Relaxed structures: NaBiTe2

In NaBiTe2, one Bi atom in 7 was replaced by Sn or Pb. All runs used one cell of 28 atoms, in which the atoms and the lattice relaxed.

Sn substituting for Bi in NaBiTe2 (R-3m), 1 in 7, spin-polarized, relaxed in PBE (VASP):
{"group": "R-3", "cell": {"a": 11.88, "c": 22.961}, "sites": [["Bi", "18f", 0.0491, 0.2399, 0.6665], ["Na", "3b", 0, 0, 0.5], ["Na", "18f", 0.0459, 0.2382, 0.1675], ["Sn", "3a", 0, 0, 0], ["Te", "6c", 0, 0, 0.2548], ["Te", "18f", 0.0469, 0.2336, 0.9214], ["Te", "18f", 0.0485, 0.2385, 0.4124]]}

Pb substituting for Bi in NaBiTe2 (R-3m), 1 in 7, relaxed in PBE (VASP):
{"group": "R-3", "cell": {"a": 11.906, "c": 23.007}, "sites": [["Bi", "18f", 0.0487, 0.2395, 0.6668], ["Na", "3b", 0, 0, 0.5], ["Na", "18f", 0.0481, 0.2368, 0.1661], ["Pb", "3a", 0, 0, 0], ["Te", "6c", 0, 0, 0.2547], ["Te", "18f", 0.0469, 0.2367, 0.4121], ["Te", "18f", 0.0488, 0.2438, 0.9196]]}
